GaB4N3P2 (Cm)

GaB4N3P2 was built from AlB4N3P2 (Cm; itself made from BN by substitution) by replacing Al by Ga.

The DFT code relaxed the cell in PBEsol, with the DFT code's soft PAW datasets, plane waves to 420 eV, Gaussian smearing of 0.1 eV. A copy was also relaxed with the hybrid HSE06 and r2SCAN.

Computing times, on virtual CPUs of a shared AMD EPYC server
Method | k-points | One run
PBEsol | 12×12×12 | 2.9 min on 1 CPU
r2SCAN | 12×12×12 | 1.8 min on 1 CPU
HSE06 | 11×11×11 | 1.8 min on 12 CPUs
One run is the wall time to compute the 10-atom cell from scratch, at fixed geometry with those k-points, plus any analysis of its bands, orbitals and charges, which differs between methods.

The cell's proportions changed by 38% as it relaxed. A machine-learned potential finds that this structure, once disturbed, distorts and gains at least 61 meV per atom. The formation energy's elemental references include orthorhombic P. HSE06 tends to make a metal's bands too wide and its moments too large, so a GGA is often nearer to measurement. The density of states is a broadened average over interpolated bands, and can be 20% or more from the value at the Fermi level itself.

The crystal is monoclinic (Cm). Its primitive cell in extended XYZ format, in Å:
10
Lattice="0 -2.6535 0 -5.1651 1.3268 1.0422 -0.1752 1.3268 -6.7093" pbc="T T T"
B -5.071 1.327 0.79
B -5.198 0 -1.478
B -2.002 -1.327 -0.858
B -0.309 0 -4.716
N -0.45 -1.327 -0.972
N -0.382 0 -3.244
N -0.306 -1.327 -5.433
Ga -2.78 1.327 -3.855
P -3.208 0 -5.971
P -3.078 0 -1.703

Property | Method and value
Formation energy (eV/atom) | PBEsol gives −0.471, HSE06 gives −0.375, r2SCAN gives −0.413
Volume per atom (Å³) | PBEsol gives 9.24, HSE06 gives 9.23, r2SCAN gives 9.37
Density of states at E_F (states/eV per atom) | PBEsol gives 0.11, HSE06 gives 0.06, r2SCAN gives 0.11
Highest phonon at Γ (cm⁻¹) | PBEsol gives 1225, r2SCAN gives 1246

It has no band gap in PBEsol. It has none in HSE06 either. The machine-learned potential MACE-MPA-0 has no result, as it relaxes the crystal to another structure.

At 0 K, PBEsol finds it unstable, with imaginary vibration at the zone centre (down to 81i cm⁻¹).